Crystal record: La2CdSiO6 (P4/mmm)

This crystal was modelled from La2CoSiO6 (P4/mmm; itself made from LaAlO3 by substitution) by replacing Co by Cd.

How was it computed?
VASP relaxed the cell in PBEsol, with PBE PAW potentials (O, Si, Cd, La), a 520 eV cutoff, Gaussian smearing of 0.1 eV. A copy was also relaxed with the machine-learned potential MACE-MPA-0.

Computing times, on virtual CPUs of a shared server
Method | k-points | One run
PBEsol (VASP) | 8×8×4 | 3.1 min on 2 CPUs
SCAN (VASP) | 8×8×4 | 5.8 min on 4 CPUs
HSEsol (VASP) | 4×4×2 | 6.5 min on 8 CPUs
MACE-MPA-0 | n/a | under 1 s on 1 CPU
One run is the wall time to compute the 10-atom cell from scratch, at fixed geometry with those k-points, plus any analysis of its bands, orbitals and charges, which differs between methods.

A machine-learned potential finds that this structure, once disturbed, distorts and gains at least 387 meV per atom. The density of states is a broadened average over interpolated bands, and can be 20% or more from the value at the Fermi level itself. The orbitals' densities at the program's own Fermi level add up to more than the PBEsol density of states. Two such values in three are over 10% too low, and some by half.

What does the calculation predict?
Method | Formation energy (eV/atom) | Volume per atom (Å³) | Density of states at E_F (states/eV per atom)
PBEsol | −2.511 | 12.51 | 0.07
MACE-MPA-0 | n/a | 12.84 | n/a

It has no band gap in PBEsol.

What is known of its stability?
At 0 K, MACE-MPA-0 finds it unstable, with imaginary vibration at the zone centre (down to 391i cm⁻¹).

Where are the atoms?
The crystal is tetragonal (P4/mmm). Its primitive cell in JSON:
{"lattice_angstrom": [[4.0199, 0.0, 0.0], [0.0, 4.0199, 0.0], [0.0, 0.0, 7.7426]], "species": ["O", "O", "O", "O", "O", "O", "Si", "Cd", "La", "La"], "fractional": [[0.5, 0.0, 0.0], [0.0, 0.5, 0.0], [0.0, 0.0, 0.2114], [0.5, 0.0, 0.5], [0.0, 0.5, 0.5], [0.0, 0.0, 0.7886], [0.0, 0.0, 0.0], [0.0, 0.0, 0.5], [0.5, 0.5, 0.2562], [0.5, 0.5, 0.7438]]}